Relaxed structures: CaAl2SiO6

In CaAl2SiO6, one Si atom in 4 was replaced by Ge or Sb. All runs used one cell of 40 atoms, in which the atoms and the lattice relaxed.

CaAl2SiO6 (Cc), relaxed in r2SCAN:
{"group": "Cc", "cell": {"a": 9.631, "b": 8.631, "c": 5.268, "beta": 105.91}, "sites": [["Al", "4a", 0.0101, 0.4107, 0.5203], ["Al", "4a", 0.2991, 0.402, 0.969], ["Ca", "4a", 0.002, 0.1866, 0.9995], ["O", "4a", 0.1085, 0.4266, 0.8828], ["O", "4a", 0.1422, 0.2576, 0.462], ["O", "4a", 0.1645, 0.0111, 0.7708], ["O", "4a", 0.3739, 0.2226, 0.0797], ["O", "4a", 0.3756, 0.4742, 0.7325], ["O", "4a", 0.3993, 0.0898, 0.6335], ["Si", "4a", 0.2243, 0.0963, 0.5413]]}

CaAl2SiO6 (Cc), relaxed in r2SCAN+rVV10:
{"group": "Cc", "cell": {"a": 9.601, "b": 8.605, "c": 5.252, "beta": 105.78}, "sites": [["Al", "4a", 0.2008, 0.0981, 0.5305], ["Al", "4a", 0.4902, 0.0889, 0.9799], ["Ca", "4a", 0.497, 0.3137, 0.5008], ["O", "4a", 0.1005, 0.4099, 0.8665], ["O", "4a", 0.1238, 0.0267, 0.768], ["O", "4a", 0.127, 0.2782, 0.4191], ["O", "4a", 0.336, 0.4879, 0.7283], ["O", "4a", 0.358, 0.2417, 0.0395], ["O", "4a", 0.3916, 0.0737, 0.6171], ["Si", "4a", 0.2758, 0.4033, 0.959]]}

Sb substituting for Si in CaAl2SiO6 (Cc), 1 in 4, spin-polarized, relaxed in r2SCAN:
40
Lattice="-3.4297 -4.2791 -5.1439 -3.5481 4.3761 -5.1473 6.4114 -4.4122 -5.0439" pbc="T T T"
Si 0.861 -3.493 -12.573
O -2.593 -1.941 -12.42
O -0.026 -4.196 -11.375
O -0.715 -0.791 -10.741
Ca -2.099 -2.707 -10.279
Al 0.998 -0.93 -10.315
Ca 2.899 -7.078 -10.193
Si -4.855 -0.747 -10.057
Si 0.201 -5.123 -9.989
Al 3.01 -3.623 -10.027
O 1.644 -2.435 -9.699
O 1.764 -5.099 -9.55
O -3.304 -0.658 -9.598
O 1.307 0.181 -9.009
O -0.749 -4.388 -8.869
O -5.771 -0.038 -8.873
O -1.565 0.717 -8.295
O 3.5 -3.808 -8.235
O -1.819 -2.035 -8.097
O 3.727 -6.491 -7.866
Al 0.186 0.833 -7.859
Ca 2.392 -1.649 -7.606
Al -2.876 -0.654 -7.604
Al 2.39 -5.202 -7.466
Sb -0.394 -3.091 -7.374
O -4.285 -1.833 -7.273
O -3.985 0.872 -7.077
O 1.381 -3.741 -6.817
O 0.501 -0.257 -6.523
O -1.565 -4.204 -6.259
O -2.283 -0.604 -5.772
Al -0.564 -0.826 -5.281
O -2.062 2.116 -5.318
O 2.97 -2.256 -5.233
Al 1.628 -3.612 -4.966
O 0.112 -2.409 -4.886
O -0.181 0.176 -3.923
Al -1.228 0.839 -2.701
Ca 0.806 -1.555 -2.581
O -0.842 -0.238 -1.369

Sb substituting for Si in CaAl2SiO6 (Cc), 1 in 4, spin-polarized, relaxed in PBEsol:
40
Lattice="-3.4411 -4.2733 -5.1343 -3.555 4.3711 -5.1419 6.4249 -4.4008 -5.0339" pbc="T T T"
Si 0.861 -3.48 -12.537
O -2.608 -1.932 -12.384
O -0.039 -4.18 -11.336
O -0.73 -0.783 -10.726
Ca -2.091 -2.71 -10.271
Al 0.992 -0.926 -10.307
Ca 2.903 -7.073 -10.181
Al 3.01 -3.609 -10.019
Si -4.872 -0.751 -10.036
Si 0.199 -5.117 -9.948
O 1.631 -2.431 -9.664
O -3.309 -0.658 -9.59
O 1.776 -5.098 -9.514
O 1.322 0.2 -9.009
O -0.767 -4.389 -8.831
O -5.795 -0.056 -8.839
O -1.581 0.734 -8.277
O 3.509 -3.786 -8.226
O -1.803 -2.007 -8.127
O 3.733 -6.473 -7.859
Al 0.182 0.841 -7.86
Ca 2.395 -1.637 -7.593
Al -2.878 -0.648 -7.597
Al 2.387 -5.188 -7.47
Sb -0.406 -3.065 -7.329
O -4.283 -1.827 -7.25
O -3.989 0.882 -7.047
O 1.403 -3.709 -6.82
O 0.509 -0.281 -6.538
O -1.614 -4.189 -6.235
O -2.292 -0.614 -5.764
Al -0.568 -0.825 -5.28
O -2.067 2.103 -5.324
O 2.984 -2.26 -5.222
Al 1.636 -3.612 -4.963
O 0.105 -2.416 -4.881
O -0.16 0.185 -3.927
Al -1.226 0.843 -2.709
Ca 0.809 -1.541 -2.576
O -0.84 -0.25 -1.38

Sb substituting for Si in CaAl2SiO6 (Cc), 1 in 4, spin-polarized, relaxed in r2SCAN+rVV10:
40
Lattice="-3.4248 -4.267 -5.1325 -3.5427 4.3614 -5.1342 6.3836 -4.3996 -5.0204" pbc="T T T"
Si 0.842 -3.48 -12.531
O -2.613 -1.934 -12.378
O -0.047 -4.177 -11.331
O -0.73 -0.791 -10.708
Ca -2.094 -2.709 -10.254
Al 0.98 -0.93 -10.28
Ca 2.892 -7.064 -10.162
Si 0.188 -5.115 -9.955
Al 2.986 -3.613 -9.999
Si -4.85 -0.746 -10.036
O 1.61 -2.437 -9.657
O -3.301 -0.663 -9.574
O 1.75 -5.09 -9.511
O 1.299 0.186 -8.982
O -0.763 -4.385 -8.834
O -5.765 -0.043 -8.848
O -1.572 0.708 -8.265
O 3.477 -3.791 -8.207
O -1.837 -2.038 -8.077
O 3.705 -6.466 -7.846
Al 0.175 0.827 -7.832
Ca 2.384 -1.646 -7.576
Al -2.878 -0.65 -7.583
Al 2.368 -5.185 -7.45
Sb -0.398 -3.071 -7.359
O -4.295 -1.818 -7.247
O -3.979 0.874 -7.049
O 1.366 -3.728 -6.797
O 0.501 -0.273 -6.507
O -1.572 -4.175 -6.239
O -2.282 -0.608 -5.756
Al -0.568 -0.828 -5.26
O -2.066 2.109 -5.318
O 2.956 -2.259 -5.215
Al 1.615 -3.611 -4.949
O 0.105 -2.407 -4.853
O -0.18 0.189 -3.916
Al -1.227 0.84 -2.692
Ca 0.813 -1.545 -2.576
O -0.834 -0.245 -1.371
